Relaxed structures: InGaPAs

In InGaPAs, every P atom was replaced by N or Sb. Each began in the structure of InGaPAs, and the atoms and the lattice relaxed within its symmetry.

InGaNAs (P3m1), relaxed in PBEsol (Quantum ESPRESSO):
{"group": "P3m1", "cell": {"a": 3.744, "c": 18.636}, "sites": [["As", "1b", "1/3", "2/3", 0.1135], ["As", "1c", "2/3", "1/3", 0.2957], ["As", "1c", "2/3", "1/3", 0.6267], ["Ga", "1b", "1/3", "2/3", 0.3484], ["Ga", "1c", "2/3", "1/3", 0.1647], ["Ga", "1c", "2/3", "1/3", 0.8378], ["In", "1b", "1/3", "2/3", 0.6981], ["In", "1b", "1/3", "2/3", 0.971], ["In", "1c", "2/3", "1/3", 0.4843], ["N", "1b", "1/3", "2/3", 0.4535], ["N", "1b", "1/3", "2/3", 0.8134], ["N", "1c", "2/3", "1/3", 0.9409]]}

InGaSbAs (P3m1), relaxed in PBEsol (Quantum ESPRESSO):
{"group": "P3m1", "cell": {"a": 4.294, "c": 21.369}, "sites": [["As", "1b", "1/3", "2/3", 0.1378], ["As", "1c", "2/3", "1/3", 0.2871], ["As", "1c", "2/3", "1/3", 0.6208], ["Ga", "1b", "1/3", "2/3", 0.32], ["Ga", "1c", "2/3", "1/3", 0.1709], ["Ga", "1c", "2/3", "1/3", 0.8369], ["In", "1b", "1/3", "2/3", 0.0149], ["In", "1b", "1/3", "2/3", 0.6625], ["In", "1c", "2/3", "1/3", 0.4979], ["Sb", "1b", "1/3", "2/3", 0.4441], ["Sb", "1b", "1/3", "2/3", 0.7949], ["Sb", "1c", "2/3", "1/3", 0.9603]]}
